Relaxed structures: TaNbTe8

In TaNbTe8, every Te atom was replaced by S or Se. Each began in the structure of TaNbTe8, and the atoms and the lattice relaxed within its symmetry.

TaNbTe8 (P422), relaxed in AM05 (VASP):
{"group": "P422", "cell": {"a": 6.525, "c": 6.806}, "sites": [["Nb", "1a", 0, 0, 0], ["Ta", "1b", 0, 0, 0.5], ["Te", "8p", 0.1424, 0.3233, 0.7494]]}

TaNbS8 (P422), relaxed in r2SCAN (VASP):
{"group": "P422", "cell": {"a": 5.527, "c": 6.149}, "sites": [["Nb", "1a", 0, 0, 0], ["S", "8p", 0.1253, 0.3504, 0.7489], ["Ta", "1b", 0, 0, 0.5]]}

TaNbS8 (P422), relaxed in AM05 (VASP):
{"group": "P422", "cell": {"a": 5.475, "c": 6.102}, "sites": [["Nb", "1a", 0, 0, 0], ["S", "8p", 0.1278, 0.349, 0.7484], ["Ta", "1b", 0, 0, 0.5]]}

TaNbSe8 (P422), relaxed in r2SCAN (VASP):
{"group": "P422", "cell": {"a": 5.962, "c": 6.444}, "sites": [["Nb", "1a", 0, 0, 0], ["Se", "8p", 0.1339, 0.3346, 0.7492], ["Ta", "1b", 0, 0, 0.5]]}

TaNbSe8 (P422), relaxed in AM05 (VASP):
{"group": "P422", "cell": {"a": 5.906, "c": 6.382}, "sites": [["Nb", "1a", 0, 0, 0], ["Se", "8p", 0.1364, 0.3342, 0.7489], ["Ta", "1b", 0, 0, 0.5]]}
